Relaxed structures from a DFT study of 3C-SiC (F-43m) with Te on 6.25% of the Si sites (3.0×10²¹ cm⁻³); periodic array of neutral dopants, at the undoped r2SCAN lattice

They can include metastable forms, forms that only their symmetry keeps from distorting, and reference structures, such as a clean host or a free molecule. Many lattices were held, and may come from another functional.

A doped cell (Si15C16Te), relaxed in r2SCAN on the undoped crystal's lattice:
{"group": "R3m", "cell": {"a": 12.323, "c": 7.546}, "sites": [["C", "3a", 0, 0, 0.7282], ["C", "9b", 0.0011, 0.5005, 0.7526], ["C", "9b", 0.0837, 0.1673, 0.4156], ["C", "9b", 0.1818, 0.0909, 0.0917], ["C", "18c", 0.0848, 0.4168, 0.4178], ["Si", "9b", 0, 0.5, 0.001], ["Si", "9b", 0.0855, 0.171, 0.663], ["Si", "9b", 0.1683, 0.0842, 0.3415], ["Si", "18c", 0.0014, 0.2552, 0.9996], ["Te", "3a", 0, 0, 0.0009]]}
